Relaxed structures: ScAg2Zn

Films of ScAg2Zn with (110) faces were cut to different thicknesses. Each has the bulk's composition, and bare surfaces. The in-plane lattice was held at the bulk's, and all atoms relaxed.

ScAg2Zn (P4mm), relaxed in r2SCAN+D3(BJ):
{"group": "P4mm", "cell": {"a": 3.297, "c": 6.379}, "sites": [["Ag", "1a", 0, 0, 0.478], ["Ag", "1b", 0.5, 0.5, 0.7341], ["Sc", "1a", 0, 0, 0.0007], ["Zn", "1b", 0.5, 0.5, 0.2658]]}

The (110) surface of ScAg2Zn (P4mm), 4.7 Å film, relaxed in r2SCAN:
8
Lattice="6.4261 0 0 0 4.7004 0 0 0 15.3432" pbc="T T F"
Ag 3.36 2.35 6.188
Sc 6.423 2.35 6.5
Ag 1.811 0 6.677
Zn 4.609 0 6.694
Zn 4.609 2.35 8.649
Ag 1.811 2.35 8.666
Sc 6.423 0 8.843
Ag 3.36 0 9.155

The (110) surface of ScAg2Zn (P4mm), 4.7 Å film, relaxed in PBEsol:
8
Lattice="6.2809 0 0 0 4.6862 0 0 0 15.3432" pbc="T T F"
Ag 3.281 2.343 6.227
Sc 0.011 2.343 6.486
Ag 1.749 0 6.679
Zn 4.516 0 6.677
Ag 1.749 2.343 8.664
Zn 4.516 2.343 8.666
Sc 0.011 0 8.857
Ag 3.281 0 9.116

The (110) surface of ScAg2Zn (P4mm), 4.7 Å film, relaxed in r2SCAN+D3(BJ):
8
Lattice="6.3765 0 0 0 4.6634 0 0 0 15.3432" pbc="T T F"
Ag 3.334 2.332 6.173
Sc 6.373 2.332 6.484
Ag 1.795 0 6.679
Zn 4.576 0 6.698
Zn 4.576 2.332 8.645
Ag 1.795 2.332 8.664
Sc 6.373 0 8.859
Ag 3.334 0 9.17

The (110) surface of ScAg2Zn (P4mm), 7.0 Å film, relaxed in r2SCAN:
12
Lattice="6.4261 0 0 0 4.7004 0 0 0 17.6864" pbc="T T F"
Sc 6.423 2.35 6.398
Zn 4.669 0 6.52
Ag 1.722 0 6.554
Ag 3.37 2.35 6.605
Ag 3.354 0 8.843
Sc 6.414 0 8.843
Ag 1.605 2.35 8.843
Zn 4.866 2.35 8.843
Ag 1.722 0 11.132
Ag 3.37 2.35 11.081
Zn 4.669 0 11.167
Sc 6.423 2.35 11.289

The (110) surface of ScAg2Zn (P4mm), 7.0 Å film, relaxed in PBEsol:
12
Lattice="6.2809 0 0 0 4.6862 0 0 0 17.6864" pbc="T T F"
Sc 0.023 2.343 6.397
Zn 4.564 0 6.515
Ag 1.674 0 6.555
Ag 3.29 2.343 6.613
Ag 3.273 0 8.843
Sc 6.279 0 8.843
Ag 1.557 2.343 8.843
Zn 4.739 2.343 8.843
Ag 1.674 0 11.131
Ag 3.29 2.343 11.073
Zn 4.564 0 11.171
Sc 0.023 2.343 11.29

The (110) surface of ScAg2Zn (P4mm), 7.0 Å film, relaxed in r2SCAN+D3(BJ):
12
Lattice="6.3765 0 0 0 4.6634 0 0 0 17.6864" pbc="T T F"
Sc -0.001 2.332 6.384
Zn 4.638 0 6.524
Ag 1.706 0 6.554
Ag 3.342 2.332 6.608
Ag 3.327 0 8.843
Sc 6.368 0 8.843
Ag 1.588 2.332 8.843
Zn 4.829 2.332 8.843
Ag 1.706 0 11.133
Ag 3.342 2.332 11.078
Zn 4.638 0 11.162
Sc -0.001 2.332 11.302

The (110) surface of ScAg2Zn (P4mm), 9.4 Å film, relaxed in r2SCAN:
16
Lattice="6.4261 0 0 0 4.7004 0 0 0 20.0296" pbc="T T F"
Ag 3.355 2.35 6.414
Sc 6.405 2.35 6.351
Ag 1.794 0 6.611
Zn 4.625 0 6.618
Ag 1.643 2.35 8.704
Zn 4.791 2.35 8.676
Sc 0.001 0 8.801
Ag 3.365 0 9.079
Ag 3.365 2.35 10.95
Sc 0.001 2.35 11.229
Ag 1.643 0 11.325
Zn 4.791 0 11.354
Ag 1.794 2.35 13.418
Zn 4.625 2.35 13.411
Ag 3.355 0 13.616
Sc 6.405 0 13.678

The (110) surface of ScAg2Zn (P4mm), 9.4 Å film, relaxed in PBEsol:
16
Lattice="6.2809 0 0 0 4.6862 0 0 0 20.0296" pbc="T T F"
Sc 0.006 2.343 6.351
Ag 3.277 2.343 6.416
Ag 1.743 0 6.627
Zn 4.525 0 6.624
Ag 1.6 2.343 8.695
Zn 4.67 2.343 8.674
Sc 0.01 0 8.82
Ag 3.279 0 9.081
Ag 3.279 2.343 10.948
Sc 0.01 2.343 11.21
Ag 1.6 0 11.334
Zn 4.67 0 11.355
Ag 1.743 2.343 13.402
Zn 4.525 2.343 13.406
Ag 3.277 0 13.614
Sc 0.006 0 13.678

The (110) surface of ScAg2Zn (P4mm), 9.4 Å film, relaxed in r2SCAN+D3(BJ):
16
Lattice="6.3765 0 0 0 4.6634 0 0 0 20.0296" pbc="T T F"
Sc 6.36 2.332 6.345
Ag 3.326 2.332 6.412
Ag 1.774 0 6.623
Zn 4.594 0 6.633
Ag 1.631 2.332 8.706
Zn 4.754 2.332 8.671
Sc 0.001 0 8.813
Ag 3.34 0 9.086
Ag 3.34 2.332 10.944
Sc 0.001 2.332 11.217
Ag 1.631 0 11.324
Zn 4.754 0 11.359
Ag 1.774 2.332 13.407
Zn 4.594 2.332 13.397
Ag 3.326 0 13.617
Sc 6.36 0 13.685

The (110) surface of ScAg2Zn (P4mm), 11.7 Å film, relaxed in r2SCAN:
20
Lattice="6.4261 0 0 0 4.7004 0 0 0 22.3728" pbc="T T F"
Sc 6.407 2.35 6.399
Zn 4.614 0 6.543
Ag 3.363 2.35 6.481
Ag 1.784 0 6.56
Sc 6.415 0 8.737
Ag 1.687 2.35 8.787
Zn 4.759 2.35 8.801
Ag 3.356 0 9.008
Ag 1.597 0 11.186
Zn 4.841 0 11.186
Sc 0.021 2.35 11.186
Ag 3.361 2.35 11.186
Ag 3.356 0 13.365
Sc 6.415 0 13.636
Ag 1.687 2.35 13.586
Zn 4.759 2.35 13.572
Ag 1.784 0 15.813
Zn 4.614 0 15.83
Ag 3.363 2.35 15.892
Sc 6.407 2.35 15.973

The (110) surface of ScAg2Zn (P4mm), 11.7 Å film, relaxed in PBEsol:
20
Lattice="6.2809 0 0 0 4.6862 0 0 0 22.3728" pbc="T T F"
Sc 0.015 2.343 6.411
Zn 4.521 0 6.545
Ag 3.288 2.343 6.508
Ag 1.736 0 6.571
Sc 0 0 8.75
Ag 1.636 2.343 8.799
Zn 4.641 2.343 8.814
Ag 3.272 0 8.997
Ag 1.554 0 11.186
Zn 4.712 0 11.186
Sc 0.024 2.343 11.186
Ag 3.271 2.343 11.186
Ag 3.272 0 13.375
Sc 0 0 13.623
Ag 1.636 2.343 13.574
Zn 4.641 2.343 13.559
Ag 1.736 0 15.802
Zn 4.521 0 15.828
Ag 3.288 2.343 15.865
Sc 0.015 2.343 15.962

The (110) surface of ScAg2Zn (P4mm), 11.7 Å film, relaxed in r2SCAN+D3(BJ):
20
Lattice="6.3765 0 0 0 4.6634 0 0 0 22.3728" pbc="T T F"
Sc 6.363 2.332 6.403
Ag 3.336 2.332 6.5
Ag 1.766 0 6.578
Zn 4.584 0 6.563
Sc 6.367 0 8.75
Ag 1.669 2.332 8.802
Zn 4.724 2.332 8.812
Ag 3.33 0 9.02
Ag 1.581 0 11.186
Zn 4.805 0 11.186
Sc 0.017 2.332 11.186
Ag 3.331 2.332 11.186
Ag 3.33 0 13.353
Sc 6.367 0 13.623
Ag 1.669 2.332 13.571
Zn 4.724 2.332 13.561
Ag 1.766 0 15.795
Zn 4.584 0 15.809
Ag 3.336 2.332 15.872
Sc 6.363 2.332 15.97
